Relaxed structures: YIn3N4

One point defect at a time was put into YIn3N4: Y vacancy; In-on-Y antisite. The perfect cell has 32 atoms. Its lattice was held, and the atoms relaxed.

A neutral Y vacancy in YIn3N4 (Pm-3m), 32-atom cell, relaxed in r2SCAN (VASP):
{"group": "Im-3m", "cell": {"a": 9.464}, "sites": [["In", "24h", 0, 0.245, 0.245], ["N", "8c", 0.25, 0.25, 0.25], ["N", "12d", 0, 0.25, 0.5], ["N", "12e", 0, 0, 0.2567], ["Y", "6b", 0, 0, 0.5]]}

A neutral In-on-Y antisite in YIn3N4 (Pm-3m), 32-atom cell, relaxed in r2SCAN (VASP):
{"group": "Im-3m", "cell": {"a": 9.464}, "sites": [["In", "2a", 0, 0, 0], ["In", "24h", 0, 0.2492, 0.2492], ["N", "8c", 0.25, 0.25, 0.25], ["N", "12d", 0, 0.25, 0.5], ["N", "12e", 0, 0, 0.2456], ["Y", "6b", 0, 0, 0.5]]}

A neutral In-on-Y antisite in YIn3N4 (Pm-3m), 32-atom cell, relaxed in PBEsol (Quantum ESPRESSO):
{"group": "Im-3m", "cell": {"a": 9.415}, "sites": [["In", "2a", 0, 0, 0], ["In", "24h", 0, 0.2493, 0.2493], ["N", "8c", 0.25, 0.25, 0.25], ["N", "12d", 0, 0.25, 0.5], ["N", "12e", 0, 0, 0.2457], ["Y", "6b", 0, 0, 0.5]]}
